VSi3 (I4/mmm)

This crystal was built from VAl3 (I4/mmm) by replacing Al by Si.

Structure relaxed by PBEsol in a DFT program. Relaxed separately: the machine-learned potential PET-OMat-S and r2SCAN.

Computing times, on virtual CPUs of a shared Intel Xeon (Granite Rapids) server
Method | k-points | One run
PBEsol | 10×10×10 | 17 s on 1 CPU
r2SCAN | 10×10×10 | 10 s on 1 CPU
PET-OMat-S | n/a | under 1 s on 1 CPU
One run is the wall time to compute the 4-atom cell from scratch, at fixed geometry with those k-points, plus any analysis of its bands, orbitals and charges, which differs between methods.

A machine-learned potential finds that this structure, once disturbed, distorts and gains at least 171 meV per atom. The density of states is a broadened average over interpolated bands, and can be 20% or more from the value at the Fermi level itself. The Fermi velocity is from interpolated bands, which at times puts it 10 to 20% too low.

The crystal is tetragonal (I4/mmm). Its primitive cell in extended XYZ format, in Å:
4
Lattice="-3.5986 0 0 0 3.5986 0 1.7993 -1.7993 -3.9277" pbc="T T T"
Si -1.799 1.799 0
Si -1.799 0 -1.964
Si 0 1.799 -1.964
V 0 0 0

Property | Method and value
Formation energy (eV/atom) | PBEsol gives 0.003, PET-OMat-S gives 0.113, r2SCAN gives 0.188
Volume per atom (Å³) | PBEsol gives 12.72, PET-OMat-S gives 13.05, r2SCAN gives 12.65
Density of states at E_F (states/eV per atom) | PBEsol gives 0.76, r2SCAN gives 0.69
Highest phonon at Γ (cm⁻¹) | PBEsol gives 342, PET-OMat-S gives 316
Mean Fermi velocity (10⁵ m/s) | PBEsol gives 3.2, r2SCAN gives 3.6

It has no band gap in PBEsol, and the states at the Fermi level are mainly V d and Si p. With 14×14×14 k-points in place of 10×10×10, PBEsol gives a mean Fermi velocity of 3.5 × 10⁵ m/s.

At 0 K, PBEsol finds it unstable against strain.